Relaxed structures: Nb2SeTe3

In a sheet of Nb2SeTe3, a fraction x of the Se atoms was replaced by S. Every composition used one cell of 12 atoms with 2 of these sites, and the atoms and the in-plane lattice relaxed.

A sheet of Nb4SeSTe6, relaxed in PBEsol (VASP):
12
Lattice="-7.06 0 0 3.53 -6.186 0 0 0 16.7386" pbc="T T F"
Te -5.295 -1.017 6.46
Te -1.765 -1.018 6.487
Te -3.53 -4.115 6.646
Te 0 -4.115 6.646
Nb -1.765 -5.279 8.462
Nb 1.765 -5.281 8.458
Nb -3.549 -1.957 8.46
Nb 0.019 -1.957 8.46
S -5.295 -1.074 9.862
Se -1.765 -1.07 10.076
Te -3.532 -4.109 10.283
Te 0.002 -4.109 10.283

A sheet of Nb2STe3, relaxed in PBEsol (VASP):
12
Lattice="-7.0143 0 0 3.5071 -6.155 0 0 0 16.7145" pbc="T T F"
Te -5.261 -1.004 6.452
Te -1.754 -1.004 6.452
Te -3.507 -4.093 6.651
Te 0 -4.093 6.651
Nb -1.754 -5.267 8.466
Nb 1.754 -5.267 8.466
Nb -3.507 -1.935 8.466
Nb 0 -1.935 8.466
S -5.261 -1.077 9.882
S -1.754 -1.077 9.882
Te -3.507 -4.087 10.301
Te 0 -4.087 10.301
